Relaxed structures: MgGaAlSe4

Hydrostatic pressure was applied to MgGaAlSe4. The atoms and the lattice relaxed at each pressure.

MgGaAlSe4 (I-4), relaxed in AM05 (VASP):
{"group": "I-4", "cell": {"a": 5.766, "c": 10.761}, "sites": [["Al", "2b", 0, 0, 0.5], ["Ga", "2d", 0, 0.5, 0.75], ["Mg", "2a", 0, 0, 0], ["Se", "8g", 0.2321, 0.2403, 0.366]]}

MgGaAlSe4 (I-4), relaxed in r2SCAN+D4 (our DFT code):
{"group": "I-4", "cell": {"a": 5.732, "c": 10.736}, "sites": [["Al", "2b", 0, 0, 0.5], ["Ga", "2d", 0, 0.5, 0.75], ["Mg", "2a", 0, 0, 0], ["Se", "8g", 0.2323, 0.2409, 0.3665]]}

MgGaAlSe4 (I-4), at 1 GPa, relaxed in r2SCAN (our DFT code):
{"group": "I-4", "cell": {"a": 5.714, "c": 10.715}, "sites": [["Al", "2b", 0, 0, 0.5], ["Ga", "2d", 0, 0.5, 0.75], ["Mg", "2a", 0, 0, 0], ["Se", "8g", 0.2315, 0.2419, 0.3662]]}

MgGaAlSe4 (I-4), at 1 GPa, relaxed in PBEsol (our DFT code):
{"group": "I-4", "cell": {"a": 5.654, "c": 10.664}, "sites": [["Al", "2b", 0, 0, 0.5], ["Ga", "2d", 0, 0.5, 0.75], ["Mg", "2a", 0, 0, 0], ["Se", "8g", 0.2256, 0.2481, 0.3631]]}

MgGaAlSe4 (I-4), at 1 GPa, relaxed in AM05 (VASP):
{"group": "I-4", "cell": {"a": 5.701, "c": 10.694}, "sites": [["Al", "2b", 0, 0, 0.5], ["Ga", "2d", 0, 0.5, 0.75], ["Mg", "2a", 0, 0, 0], ["Se", "8g", 0.2289, 0.2444, 0.3645]]}

MgGaAlSe4 (I-4), at 1 GPa, relaxed in LDA (CP2K):
{"group": "I-4", "cell": {"a": 5.586, "c": 10.634}, "sites": [["Al", "2b", 0, 0, 0.5], ["Ga", "2d", 0, 0.5, 0.75], ["Mg", "2a", 0, 0, 0], ["Se", "8g", 0.2216, 0.2509, 0.3618]]}

MgGaAlSe4 (I-4), at 2 GPa, relaxed in r2SCAN (our DFT code):
{"group": "I-4", "cell": {"a": 5.663, "c": 10.664}, "sites": [["Al", "2b", 0, 0, 0.5], ["Ga", "2d", 0, 0.5, 0.75], ["Mg", "2a", 0, 0, 0], ["Se", "8g", 0.2293, 0.2449, 0.3652]]}

MgGaAlSe4 (I-4), at 2 GPa, relaxed in PBEsol (our DFT code):
{"group": "I-4", "cell": {"a": 5.598, "c": 10.622}, "sites": [["Al", "2b", 0, 0, 0.5], ["Ga", "2d", 0, 0.5, 0.75], ["Mg", "2a", 0, 0, 0], ["Se", "8g", 0.223, 0.2514, 0.3621]]}

MgGaAlSe4 (I-4), at 2 GPa, relaxed in AM05 (VASP):
{"group": "I-4", "cell": {"a": 5.642, "c": 10.64}, "sites": [["Al", "2b", 0, 0, 0.5], ["Ga", "2d", 0, 0.5, 0.75], ["Mg", "2a", 0, 0, 0], ["Se", "8g", 0.2261, 0.248, 0.3633]]}

MgGaAlSe4 (I-4), at 2 GPa, relaxed in LDA (CP2K):
{"group": "I-4", "cell": {"a": 5.537, "c": 10.592}, "sites": [["Al", "2b", 0, 0, 0.5], ["Ga", "2d", 0, 0.5, 0.75], ["Mg", "2a", 0, 0, 0], ["Se", "8g", 0.2194, 0.2538, 0.361]]}

MgGaAlSe4 (I-4), at 4 GPa, relaxed in r2SCAN (our DFT code):
{"group": "I-4", "cell": {"a": 5.574, "c": 10.581}, "sites": [["Al", "2b", 0, 0, 0.5], ["Ga", "2d", 0, 0.5, 0.75], ["Mg", "2a", 0, 0, 0], ["Se", "8g", 0.2254, 0.25, 0.3636]]}

MgGaAlSe4 (I-4), at 4 GPa, relaxed in PBEsol (our DFT code):
{"group": "I-4", "cell": {"a": 5.499, "c": 10.565}, "sites": [["Al", "2b", 0, 0, 0.5], ["Ga", "2d", 0, 0.5, 0.75], ["Mg", "2a", 0, 0, 0], ["Se", "8g", 0.2187, 0.2569, 0.3606]]}

MgGaAlSe4 (I-4), at 4 GPa, relaxed in AM05 (VASP):
{"group": "I-4", "cell": {"a": 5.538, "c": 10.566}, "sites": [["Al", "2b", 0, 0, 0.5], ["Ga", "2d", 0, 0.5, 0.75], ["Mg", "2a", 0, 0, 0], ["Se", "8g", 0.2213, 0.2539, 0.3615]]}

MgGaAlSe4 (I-4), at 4 GPa, relaxed in r2SCAN+D4 (our DFT code):
{"group": "I-4", "cell": {"a": 5.542, "c": 10.558}, "sites": [["Al", "2b", 0, 0, 0.5], ["Ga", "2d", 0, 0.5, 0.75], ["Mg", "2a", 0, 0, 0], ["Se", "8g", 0.2241, 0.2517, 0.3632]]}

MgGaAlSe4 (I-4), at 4 GPa, relaxed in LDA (CP2K):
{"group": "I-4", "cell": {"a": 5.45, "c": 10.535}, "sites": [["Al", "2b", 0, 0, 0.5], ["Ga", "2d", 0, 0.5, 0.75], ["Mg", "2a", 0, 0, 0], ["Se", "8g", 0.2158, 0.2585, 0.3598]]}
